Relaxed structures: ZnTiO3

In ZnTiO3, one Ti atom in 8 was replaced by Pd or Re. All runs used one cell of 40 atoms, in which the atoms and the lattice relaxed.

Pd substituting for Ti in ZnTiO3 (R-3), 1 in 8, relaxed in HSE06:
{"group": "R3", "cell": {"a": 10.148, "c": 13.929}, "sites": [["O", "9b", 0.0061, 0.8208, 0.077], ["O", "9b", 0.007, 0.8478, 0.7453], ["O", "9b", 0.0082, 0.3208, 0.0788], ["O", "9b", 0.0189, 0.1794, 0.5876], ["O", "9b", 0.0197, 0.674, 0.5869], ["O", "9b", 0.1548, 0.4807, 0.5888], ["O", "9b", 0.1588, 0.0122, 0.2546], ["O", "9b", 0.1748, 0.1548, 0.4103], ["Pd", "3a", 0, 0, 0.6577], ["Ti", "3a", 0, 0, 0.3519], ["Ti", "9b", 0.1638, 0.3342, 0.6847], ["Ti", "9b", 0.1651, 0.8305, 0.9802], ["Zn", "3a", 0, 0, 0.1374], ["Zn", "3a", 0, 0, 0.8652], ["Zn", "9b", 0.0056, 0.501, 0.1389], ["Zn", "9b", 0.1662, 0.8326, 0.1961]]}

Pd substituting for Ti in ZnTiO3 (R-3), 1 in 8, relaxed in PBEsol:
{"group": "R3", "cell": {"a": 10.137, "c": 13.843}, "sites": [["O", "9b", 0.0057, 0.8464, 0.7466], ["O", "9b", 0.0066, 0.8221, 0.0779], ["O", "9b", 0.0089, 0.3219, 0.0798], ["O", "9b", 0.0185, 0.1806, 0.5863], ["O", "9b", 0.0191, 0.6745, 0.5861], ["O", "9b", 0.1559, 0.4812, 0.588], ["O", "9b", 0.1582, 0.0109, 0.2536], ["O", "9b", 0.1754, 0.1558, 0.411], ["Pd", "3a", 0, 0, 0.657], ["Ti", "3a", 0, 0, 0.3525], ["Ti", "9b", 0.164, 0.3343, 0.6855], ["Ti", "9b", 0.1655, 0.8308, 0.9795], ["Zn", "3a", 0, 0, 0.1382], ["Zn", "3a", 0, 0, 0.8646], ["Zn", "9b", 0, 0.5009, 0.8619], ["Zn", "9b", 0.006, 0.501, 0.1397]]}

Pd substituting for Ti in ZnTiO3 (R-3), 1 in 8, relaxed in r2SCAN:
{"group": "R3", "cell": {"a": 10.158, "c": 13.888}, "sites": [["O", "9b", 0.0058, 0.8463, 0.7466], ["O", "9b", 0.0066, 0.8221, 0.0778], ["O", "9b", 0.0085, 0.3218, 0.0796], ["O", "9b", 0.0186, 0.1807, 0.5864], ["O", "9b", 0.0188, 0.6743, 0.5861], ["O", "9b", 0.1559, 0.4814, 0.588], ["O", "9b", 0.1583, 0.011, 0.2537], ["O", "9b", 0.1753, 0.1557, 0.4111], ["Pd", "3a", 0, 0, 0.657], ["Ti", "3a", 0, 0, 0.3529], ["Ti", "9b", 0.164, 0.3342, 0.6857], ["Ti", "9b", 0.1654, 0.8308, 0.9793], ["Zn", "3a", 0, 0, 0.1383], ["Zn", "3a", 0, 0, 0.8644], ["Zn", "9b", 0.0059, 0.5011, 0.1399], ["Zn", "9b", 0.1659, 0.8326, 0.195]]}

Re substituting for Ti in ZnTiO3 (R-3), 1 in 8, spin-polarized, relaxed in HSE06:
{"group": "R3", "cell": {"a": 10.167, "c": 13.959}, "sites": [["O", "9b", 0.0071, 0.3207, 0.078], ["O", "9b", 0.0071, 0.8219, 0.0775], ["O", "9b", 0.0072, 0.846, 0.7452], ["O", "9b", 0.0187, 0.6737, 0.5881], ["O", "9b", 0.0193, 0.1813, 0.5861], ["O", "9b", 0.1557, 0.4825, 0.5892], ["O", "9b", 0.1588, 0.0126, 0.2546], ["O", "9b", 0.1746, 0.1539, 0.4107], ["Re", "3a", 0, 0, 0.6545], ["Ti", "3a", 0, 0, 0.3524], ["Ti", "9b", 0.1659, 0.3353, 0.6852], ["Ti", "9b", 0.1659, 0.8313, 0.9802], ["Zn", "3a", 0, 0, 0.1378], ["Zn", "3a", 0, 0, 0.8676], ["Zn", "9b", 0.002, 0.5013, 0.8617], ["Zn", "9b", 0.0055, 0.5011, 0.1394]]}

Re substituting for Ti in ZnTiO3 (R-3), 1 in 8, spin-polarized, relaxed in PBEsol:
{"group": "R3", "cell": {"a": 10.131, "c": 13.904}, "sites": [["O", "9b", 0.0043, 0.8458, 0.7476], ["O", "9b", 0.0068, 0.8223, 0.0781], ["O", "9b", 0.0079, 0.3221, 0.0787], ["O", "9b", 0.0153, 0.1772, 0.5856], ["O", "9b", 0.0185, 0.6759, 0.5875], ["O", "9b", 0.1559, 0.4816, 0.5881], ["O", "9b", 0.1586, 0.0119, 0.2533], ["O", "9b", 0.1751, 0.1555, 0.4114], ["Re", "3a", 0, 0, 0.6553], ["Ti", "3a", 0, 0, 0.3525], ["Ti", "9b", 0.0015, 0.4994, 0.3523], ["Ti", "9b", 0.1658, 0.8316, 0.9795], ["Zn", "3a", 0, 0, 0.1376], ["Zn", "3a", 0, 0, 0.8686], ["Zn", "9b", 0.0039, 0.5033, 0.8594], ["Zn", "9b", 0.0062, 0.5009, 0.1405]]}

Re substituting for Ti in ZnTiO3 (R-3), 1 in 8, spin-polarized, relaxed in r2SCAN:
{"group": "R3", "cell": {"a": 10.169, "c": 13.92}, "sites": [["O", "9b", 0.0059, 0.8456, 0.7464], ["O", "9b", 0.0073, 0.8229, 0.0783], ["O", "9b", 0.0076, 0.3218, 0.0788], ["O", "9b", 0.0176, 0.1803, 0.5855], ["O", "9b", 0.0182, 0.6746, 0.5873], ["O", "9b", 0.1564, 0.4827, 0.5882], ["O", "9b", 0.1584, 0.0115, 0.2538], ["O", "9b", 0.1751, 0.1552, 0.4116], ["Re", "3a", 0, 0, 0.6539], ["Ti", "3a", 0, 0, 0.3533], ["Ti", "9b", 0.1657, 0.3345, 0.6861], ["Ti", "9b", 0.1661, 0.8315, 0.9792], ["Zn", "3a", 0, 0, 0.1386], ["Zn", "3a", 0, 0, 0.8671], ["Zn", "9b", 0.0024, 0.5019, 0.8603], ["Zn", "9b", 0.0053, 0.501, 0.1402]]}
